Relaxed structures: InSeBr

The crystal structure of InSeBr was changed from P63mc to P21/m or P3m1. The composition was held, and the atoms and the lattice relaxed within each structure's symmetry.

InSeBr (P63mc), relaxed in r2SCAN+D3(BJ) (VASP):
{"group": "P6_3mc", "cell": {"a": 3.948, "c": 12.607}, "sites": [["Br", "2a", 0, 0, 0.1394], ["In", "2b", "1/3", "2/3", 0.9955], ["Se", "2b", "1/3", "2/3", 0.3908]]}

InSeBr (P63mc), relaxed in vdW-DF3-opt1 (Quantum ESPRESSO):
{"group": "P6_3mc", "cell": {"a": 3.949, "c": 12.394}, "sites": [["Br", "2a", 0, 0, 0.1426], ["In", "2b", "1/3", "2/3", 0.9955], ["Se", "2b", "1/3", "2/3", 0.3877]]}

InSeBr (P21/m), relaxed in rev-vdW-DF2 (VASP):
{"group": "P2_1/m", "cell": {"a": 6.232, "b": 4.046, "c": 6.77, "beta": 92.12}, "sites": [["Br", "2e", 0.2417, 0.75, 0.5835], ["In", "2e", 0.0399, 0.75, 0.2172], ["Se", "2e", 0.2691, 0.25, 0.0738]]}

InSeBr (P21/m), relaxed in vdW-DF3-opt1 (Quantum ESPRESSO):
{"group": "P2_1/m", "cell": {"a": 6.169, "b": 4.012, "c": 6.73, "beta": 91.99}, "sites": [["Br", "2e", 0.2425, 0.75, 0.5837], ["In", "2e", 0.038, 0.75, 0.2174], ["Se", "2e", 0.2702, 0.25, 0.075]]}

InSeBr (P3m1), relaxed in vdW-DF3-opt1 (Quantum ESPRESSO):
{"group": "P3m1", "cell": {"a": 3.95, "c": 6.177}, "sites": [["Br", "1c", "2/3", "1/3", 0.7139], ["In", "1a", 0, 0, 0.0086], ["Se", "1b", "1/3", "2/3", 0.225]]}
